Relaxed structures: PdNiGe2

Biaxial strain was applied to PdNiGe2 in the (001) plane. Positive strain is tensile. Indices refer to the conventional cell of the ordered crystal (P21/m). The atoms and the rest of the lattice relaxed, so that the only stress is the imposed one.

PdNiGe2 (P21/m), relaxed in LDA (VASP):
{"group": "P2_1/m", "cell": {"a": 5.507, "b": 3.467, "c": 5.938, "beta": 90.3}, "sites": [["Ge", "2e", 0.2094, 0.75, 0.581], ["Ge", "2e", 0.3293, 0.25, 0.0873], ["Ni", "2e", 0.4922, 0.25, 0.6899], ["Pd", "2e", 0.0037, 0.75, 0.1932]]}

PdNiGe2 (P21/m), -3% biaxial strain in the (001) plane, relaxed in LDA (VASP):
{"group": "P2_1/m", "cell": {"a": 5.342, "b": 3.363, "c": 6.178, "beta": 90.5}, "sites": [["Ge", "2e", 0.2098, 0.75, 0.573], ["Ge", "2e", 0.3295, 0.25, 0.0818], ["Ni", "2e", 0.4932, 0.25, 0.694], ["Pd", "2e", 0.0023, 0.75, 0.1948]]}

PdNiGe2 (P21/m), -1.5% biaxial strain in the (001) plane, relaxed in LDA (VASP):
{"group": "P2_1/m", "cell": {"a": 5.425, "b": 3.415, "c": 6.054, "beta": 90.39}, "sites": [["Ge", "2e", 0.2092, 0.75, 0.5769], ["Ge", "2e", 0.3295, 0.25, 0.0846], ["Ni", "2e", 0.4926, 0.25, 0.6918], ["Pd", "2e", 0.003, 0.75, 0.1937]]}

PdNiGe2 (P21/m), +1.5% biaxial strain in the (001) plane, relaxed in LDA (VASP):
{"group": "P2_1/m", "cell": {"a": 5.59, "b": 3.519, "c": 5.831, "beta": 90.22}, "sites": [["Ge", "2e", 0.2109, 0.75, 0.5853], ["Ge", "2e", 0.3288, 0.25, 0.0901], ["Ni", "2e", 0.4918, 0.25, 0.6889], ["Pd", "2e", 0.0039, 0.75, 0.1934]]}

PdNiGe2 (P21/m), +3% biaxial strain in the (001) plane, relaxed in LDA (VASP):
{"group": "P2_1/m", "cell": {"a": 5.673, "b": 3.571, "c": 5.724, "beta": 90.16}, "sites": [["Ge", "2e", 0.2126, 0.75, 0.59], ["Ge", "2e", 0.3284, 0.25, 0.0933], ["Ni", "2e", 0.4915, 0.25, 0.688], ["Pd", "2e", 0.0038, 0.75, 0.1939]]}

PdNiGe2 (P21/m), +3% biaxial strain in the (001) plane, other dimensions held, relaxed in LDA (VASP):
{"group": "P2_1/m", "cell": {"a": 5.673, "b": 3.571, "c": 5.938, "beta": 90.31}, "sites": [["Ge", "2e", 0.2138, 0.75, 0.5849], ["Ge", "2e", 0.3256, 0.25, 0.0897], ["Ni", "2e", 0.4944, 0.25, 0.6916], ["Pd", "2e", 0.001, 0.75, 0.1953]]}
